Relaxed structures: C

Biaxial strain was applied to a sheet of pure C in its plane. Positive strain is tensile. Only the atoms relaxed in the strained cells.

A sheet of C, -3% biaxial strain in its plane, relaxed in PBEsol (VASP):
2
Lattice="2.387 0 0 -1.1935 2.0672 0 0 0 13" pbc="T T F"
C 0 0 6.5
C 0 1.378 6.5

A sheet of C, -1.5% biaxial strain in its plane, relaxed in PBEsol (VASP):
2
Lattice="2.4239 0 0 -1.212 2.0992 0 0 0 13" pbc="T T F"
C 0 0 6.5
C 0 1.399 6.5

A sheet of C, +1.5% biaxial strain in its plane, relaxed in PBEsol (VASP):
2
Lattice="2.4977 0 0 -1.2489 2.1631 0 0 0 13" pbc="T T F"
C 0 0 6.5
C 0 1.442 6.5

A sheet of C, +3% biaxial strain in its plane, relaxed in PBEsol (VASP):
2
Lattice="2.5347 0 0 -1.2673 2.1951 0 0 0 13" pbc="T T F"
C 0 0 6.5
C 0 1.463 6.5
